Relaxed structures: HfSnS2Se2

In HfSnS2Se2, one Sn atom in 4 was replaced by V, Zr or Bi. All runs used one cell of 24 atoms, in which the atoms and the lattice relaxed.

V substituting for Sn in HfSnS2Se2 (P3m1), 1 in 4, spin-polarized, relaxed in PBE+D3(BJ) (GPAW):
{"group": "P3m1", "cell": {"a": 7.374, "c": 11.713}, "sites": [["Hf", "1a", 0, 0, 0.504], ["Hf", "3d", 0.5001, 0.0003, 0.5038], ["S", "1c", "2/3", "1/3", 0.1314], ["S", "1c", "2/3", "1/3", 0.6238], ["S", "3d", 0.1582, 0.3164, 0.1251], ["S", "3d", 0.1669, 0.3339, 0.6228], ["Se", "1b", "1/3", "2/3", 0.3647], ["Se", "1b", "1/3", "2/3", 0.866], ["Se", "3d", 0.3001, 0.15, 0.8759], ["Se", "3d", 0.333, 0.1665, 0.3655], ["Sn", "3d", 0.5036, 0.0072, 0.9993], ["V", "1a", 0, 0, 0.0333]]}

Zr substituting for Sn in HfSnS2Se2 (P3m1), 1 in 4, relaxed in PBE+D3(BJ) (GPAW):
{"group": "P3m1", "cell": {"a": 7.415, "c": 11.87}, "sites": [["Hf", "1a", 0, 0, 0.5045], ["Hf", "3d", 0.5001, 0.0002, 0.5058], ["S", "1c", "2/3", "1/3", 0.1246], ["S", "1c", "2/3", "1/3", 0.6227], ["S", "3d", 0.1662, 0.3324, 0.6223], ["S", "3d", 0.1726, 0.3452, 0.1291], ["Se", "1b", "1/3", "2/3", 0.3707], ["Se", "1b", "1/3", "2/3", 0.8653], ["Se", "3d", 0.3145, 0.1572, 0.8698], ["Se", "3d", 0.334, 0.167, 0.3692], ["Sn", "3d", 0.5023, 0.0047, 0.9972], ["Zr", "1a", 0, 0, 0.0324]]}

Bi substituting for Sn in HfSnS2Se2 (P3m1), 1 in 4, spin-polarized, relaxed in PBE+D3(BJ) (GPAW):
{"group": "P3m1", "cell": {"a": 7.459, "c": 11.901}, "sites": [["Bi", "1a", 0, 0, 0.0045], ["Hf", "1a", 0, 0, 0.5045], ["Hf", "3d", 0.0001, 0.5001, 0.5047], ["S", "1c", "2/3", "1/3", 0.129], ["S", "1c", "2/3", "1/3", 0.6199], ["S", "3d", 0.1665, 0.3329, 0.6206], ["S", "3d", 0.1752, 0.3504, 0.1334], ["Se", "1b", "1/3", "2/3", 0.3708], ["Se", "1b", "1/3", "2/3", 0.8691], ["Se", "3d", 0.3334, 0.1667, 0.3697], ["Se", "3d", 0.3482, 0.1741, 0.8658], ["Sn", "3d", 0.0013, 0.5007, 0.0065]]}
